Tetragonal NaAlSi2N4 from first principles

NaAlSi2N4 was modelled from LiAlSi2N4 (I-4; itself made from MgSiAs2 by substitution) by replacing Li by Na.

Structure relaxed by PBE in the program VASP. Relaxed separately: the machine-learned potential PET-OMAD-S+D3(BJ).

Computing times, on virtual CPUs of a shared server
Method | k-points | One run
PBE (VASP) | 8×8×8 | 3.1 min on 1 CPU
PET-OMAD-S+D3(BJ) | n/a | under 1 s on 1 CPU
One run is the wall time to compute the 8-atom cell from scratch, at fixed geometry with those k-points, plus any analysis of its bands, orbitals and charges, which differs between methods.

In PBE, the valence edge lies off the points of symmetry and was only roughly located, which at times puts the hole mass 10% or more off.

Tetragonal, I-4 (No. 82), with a = 4.562 Å, c = 8.153 Å
Na 2b (0, 0, 1/2)
N 8g (0.275, 0.308, 0.362)
Al 2d (1/2, 0, 1/4)
Si 2c (0, 1/2, 1/4), 2a (0, 0, 0)

Na has 4 N at 2.19 Å; Al has 4 N at 1.96 Å; Si has 4 N at 1.76 to 1.78 Å.

Property | PBE | PET-OMAD-S+D3(BJ)
Band gap (eV) | 3.01 | n/a
Formation energy (eV/atom) | −0.950 | −1.174
Volume per atom (Å³) | 10.61 | 10.22
Bulk modulus (GPa) | n/a | 190
Harmonic-mean electron mass (m_e) | 0.762 | n/a
Harmonic-mean hole mass (m_e) | 2.52 | n/a

In PBE the gap is indirect; the valence edge is mainly N p; the conduction edge is mainly Si p and Al p.

At 0 K, PET-OMAD-S+D3(BJ) finds no imaginary vibration in a supercell of 64 atoms.